Crystal record: Ca3Hg3As2Sb (P-62m)

This crystal was modelled from Ca3Ag3As2Sb (P-62m) by replacing Ag by Hg.

Structure relaxed by r2SCAN in the program VASP. Relaxed separately: PBEsol (VASP) and the machine-learned potential MACE-MPA-0.

Computing times, on virtual CPUs of a shared Intel Xeon server
Method | k-points | One run
r2SCAN (VASP) | 5×5×7 | 4.8 min on 2 CPUs
PBEsol (VASP) | 5×5×7 | 1.9 min on 1 CPU
LAK (VASP) | 5×5×7 | 8.4 min on 2 CPUs
MS1 (VASP) | 5×5×7 | 3 min on 4 CPUs
HSE06 (VASP) | 6×6×8 | 39 min on 16 CPUs
MACE-MPA-0 | n/a | under 1 s on 1 CPU
One run is the wall time to compute the 9-atom cell from scratch, at fixed geometry with those k-points, plus any analysis of its bands, orbitals and charges, which differs between methods. HSE06 (VASP) takes its exact exchange from every second k-point along each axis.

A machine-learned potential finds that this structure, once disturbed, distorts and gains at least 8 meV per atom. The density of states is a broadened average over interpolated bands, and can be 20% or more from the value at the Fermi level itself.

The crystal is hexagonal (P-62m). Its primitive cell in fractional coordinates:
a, b, c = 7.879, 7.879, 4.298 Å; α, β, γ = 90°, 90°, 120°
Ca 0.4174 0 0
Ca 0.5826 0.5826 0
Ca 0 0.4174 0
As 0.3333 0.6667 0.5
As 0.6667 0.3333 0.5
Hg 0.7338 0 0.5
Hg 0.2662 0.2662 0.5
Hg 0 0.7338 0.5
Sb 0 0 0

Property | r2SCAN | PBEsol | MACE-MPA-0
Formation energy (eV/atom) | −0.696 | −0.652 | −0.603
Volume per atom (Å³) | 25.67 | 24.75 | 26.38
Density of states at E_F (states/eV per atom) | 0.26 | 0.30 | n/a
Highest phonon at Γ (cm⁻¹) | n/a | 169 | 141

It has no band gap in r2SCAN. It has none in HSE06 either. With 7×7×10 k-points in place of 5×5×7, r2SCAN gives a density of states at E_F of 0.30 states/eV per atom.

At 0 K, r2SCAN finds it unstable against strain, though PBEsol finds no imaginary vibration at the zone centre.